PbLa2O4 (Cmcm)

This crystal was modelled from SrLa2O4 (Cmcm) by replacing Sr by Pb.

How was it computed?
Our DFT code relaxed the cell in PBE, with our DFT code's soft PAW datasets, plane waves to 420 eV, Gaussian smearing of 0.02 eV. That geometry also served for the hybrid HSE06@PBE (GPAW). A copy was also relaxed with the machine-learned potential MACE-MPA-0.

Computing times, on virtual CPUs of a shared Intel Xeon (Granite Rapids) server
Method | k-points | One run
PBE (our DFT code) | 8×8×2 | 69 s on 1 CPU
r2SCAN (our DFT code) | 8×8×2 | 2 min on 1 CPU
HSE06@PBE (GPAW) | 4×4×1 | not given
MACE-MPA-0 | n/a | under 1 s on 1 CPU
One run is the wall time to compute the 14-atom cell from scratch, at fixed geometry with those k-points, plus any analysis of its bands, orbitals and charges, which differs between methods.

A machine-learned potential finds that this structure, once disturbed, distorts and gains at least 32 meV per atom. The HSE06@PBE k-mesh misses a band edge, which was reached by a step of 0.12 eV along the PBE bands. Spin-orbit coupling is left out of the properties listed below, though the crystal holds Pb.

Where are the atoms?
The crystal is orthorhombic (Cmcm). Its primitive cell in fractional coordinates:
a, b, c = 6.26, 6.26, 11.775 Å; α, β, γ = 90°, 90°, 146.19°
O 0 0 0
O 0 0 0.5
O 0.5261 0.4739 0.25
O 0.7432 0.2568 0.6015
O 0.7432 0.2568 0.8985
O 0.4739 0.5261 0.75
O 0.2568 0.7432 0.3985
O 0.2568 0.7432 0.1015
Pb 0.8973 0.1027 0.25
Pb 0.1027 0.8973 0.75
La 0.6342 0.3658 0.4288
La 0.6342 0.3658 0.0712
La 0.3658 0.6342 0.5712
La 0.3658 0.6342 0.9288

What does the calculation predict?
Property | PBE | HSE06@PBE | MACE-MPA-0
Band gap (eV) | 2.74 | 3.81 | n/a
Formation energy (eV/atom) | −2.621 | n/a | −2.799
Volume per atom (Å³) | 18.34 | n/a | 18.24
Harmonic-mean electron mass (m_e) | 0.642 | n/a | n/a

In PBE the gap is indirect; the valence edge is mainly O p.

What is known of its stability?
At 0 K, PBE finds it unstable, with imaginary vibration at the zone centre (down to 74i cm⁻¹).